Relaxed structures: KScTi2O6

In KScTi2O6, every Sc atom was replaced by Al, Fe, La or Bi. Each began in the structure of KScTi2O6, and the atoms and the lattice relaxed within its symmetry.

KLaTi2O6 (P4/mmm), relaxed in PBE:
{"group": "P4/mmm", "cell": {"a": 3.931, "c": 7.881}, "sites": [["K", "1c", 0.5, 0.5, 0], ["La", "1d", 0.5, 0.5, 0.5], ["O", "1a", 0, 0, 0], ["O", "1b", 0, 0, 0.5], ["O", "4i", 0, 0.5, 0.2707], ["Ti", "2g", 0, 0, 0.2436]]}

KBiTi2O6 (P4/mmm), unstable to distortion according to a learned potential, relaxed in PBE:
{"group": "P4/mmm", "cell": {"a": 3.938, "c": 7.819}, "sites": [["Bi", "1d", 0.5, 0.5, 0.5], ["K", "1c", 0.5, 0.5, 0], ["O", "1a", 0, 0, 0], ["O", "1b", 0, 0, 0.5], ["O", "4i", 0, 0.5, 0.2709], ["Ti", "2g", 0, 0, 0.2459]]}

KAlTi2O6 (P4/mmm), held on the lattice of KScTi2O6, relaxed in PBE:
{"group": "P4/mmm", "cell": {"a": 3.876, "c": 7.675}, "sites": [["Al", "1d", 0.5, 0.5, 0.5], ["K", "1c", 0.5, 0.5, 0], ["O", "1a", 0, 0, 0], ["O", "1b", 0, 0, 0.5], ["O", "4i", 0, 0.5, 0.2985], ["Ti", "2g", 0, 0, 0.2598]]}
